Computed properties of Fe4Co3Mn (Cmmm)

This crystal was derived from Fe4Co3Pd (Cmmm; itself made from CoFe by substitution) by replacing Pd by Mn.

Structure relaxed by PBE in the program GPAW. Relaxed separately: the machine-learned potential MACE-MPA-0 and r2SCAN (VASP).

Computing times, on virtual CPUs of a shared server
Method | k-points | One run
PBE (GPAW) | 8×8×14 | 8.4 min on 8 CPUs
r2SCAN (VASP) | 8×8×14 | not given
MACE-MPA-0 | n/a | under 1 s on 1 CPU
One run is the wall time to compute the 8-atom cell from scratch, at fixed geometry with those k-points, plus any analysis of its bands, orbitals and charges, which differs between methods.

The density of states is a broadened average over interpolated bands, and can be 20% or more from the value at the Fermi level itself. The formation energy's elemental references include antiferromagnetic fcc Mn. The spins were started parallel, and another order may lie lower.

The crystal is orthorhombic (Cmmm). Its primitive cell in POSCAR format:
Fe4Co3Mn
1.0
2.8559 -5.7099 0
2.8559 5.7099 0
0 0 2.8399
Fe Co Mn
4 3 1
Direct
0.8748 0.6247 0
0.6247 0.8748 0
0.3753 0.1252 0
0.1252 0.3753 0
0.2498 0.7502 0.5
0 0 0.5
0.7502 0.2498 0.5
0.5 0.5 0.5

At 0 K, MACE-MPA-0 finds no imaginary vibration in a supercell of 16 atoms.

Property | PBE | MACE-MPA-0 | r2SCAN
Formation energy (eV/atom) | −0.010 | 0.006 | n/a
Spin moment per atom (μB) | 2.19 | n/a | 2.49
Volume per atom (Å³) | 11.58 | 11.60 | 11.66
Bulk modulus (GPa) | n/a | 179 | n/a
Density of states at E_F (states/eV per atom) | 0.60 | n/a | 0.44

It has no band gap in PBE, and the states at the Fermi level are mainly Fe d, Mn d and Co d.